Computed properties of Ca2ScNbO6 (R-3)

This crystal was built from Sr2ScBiO6 (R-3) by replacing Bi by Nb, then replacing Sr by Ca.

Method
The geometry is from HSE06 (our DFT code, 420 eV cutoff) under symmetry constraints. Single-point runs followed with mBJ (VASP). Values from r2SCAN (our DFT code) and the machine-learned potential SevenNet-l3i5 follow a separate relaxation.

Computing times, on virtual CPUs of a shared AMD EPYC server
Method | k-points | One run
HSE06 (our DFT code) | 6×6×6 | 35 s on 4 CPUs
r2SCAN (our DFT code) | 6×6×6 | 37 s on 1 CPU
mBJ (VASP) | 6×6×6 | not given
TPSSh (VASP) | 3×3×3 | not given
HSE06+BSE (VASP) | 5×5×5 | not given
SevenNet-l3i5 | n/a | under 1 s on 1 CPU
One run is the wall time to compute the 10-atom cell from scratch, at fixed geometry with those k-points, plus any analysis of its bands, orbitals and charges, which differs between methods. The time of a method with +BSE in its name includes its semilocal bands and screening, but not the run whose gap it borrows.

A machine-learned potential finds that this structure, once disturbed, distorts and gains at least 13 meV per atom.

Properties
Property | HSE06 | r2SCAN | SevenNet-l3i5 | mBJ
Band gap (eV) | 4.94 | 3.80 | n/a | 4.34
Formation energy (eV/atom) | −3.229 | −3.398 | −3.067 | n/a
Volume per atom (Å³) | 12.31 | 12.36 | 12.80 | n/a
Harmonic-mean electron mass (m_e) | n/a | 0.951 | n/a | n/a
Harmonic-mean hole mass (m_e) | n/a | 0.78 | n/a | n/a
Highest TO phonon at Γ (cm⁻¹) | 830 | 815 | 778 | n/a

In HSE06 the gap is direct. Excitons were added by the Bethe-Salpeter equation (HSE06+BSE, in VASP), on r2SCAN bands moved rigidly to the gap of HSE06. In tests, such excitons' binding energies lay 10 to 90% above those of published calculations. The ions are held still. In a polar crystal their screening weakens the real binding, at times severalfold if it is well under 1 eV. The equation's k-mesh and limited bands can put its refractive index 5% off, or 10% near the absorption edge. HSE06's gap is often 1 to 3 eV too narrow in a wide-gap crystal, and about 1 eV in a thin film, which puts the excitons too low by as much, and an index up to 15% too high. In HSE06+BSE, the lowest direct exciton's binding energy is 0.79 eV, the lowest bright exciton's energy is 4.31 eV and the mean refractive index at 589 nm is 2.20. The binding energy counts from the smallest direct gap, and that exciton is dark or weak.

Experiment
A sample of this composition has been made, with a cell that fits P21/c (Barnes et al., 2006).

Stability
At 0 K, HSE06 finds it unstable, with imaginary vibration at the zone centre (down to 96i cm⁻¹).

Structure
{"space_group": "R-3 (No. 148, hexagonal axes)", "abc_angstrom": [5.591, 5.591, 13.64], "angles": [90, 90, 120], "sites": [["O", "18f", 0.2457, 0.3189, 0.0832], ["Sc", "3b", 0, 0, 0.5], ["Ca", "6c", 0, 0, 0.242], ["Nb", "3a", 0, 0, 0]]}

Ca has 3 O at 2.32 Å; Sc has 6 O at 2.09 Å; Nb has 6 O at 1.98 Å.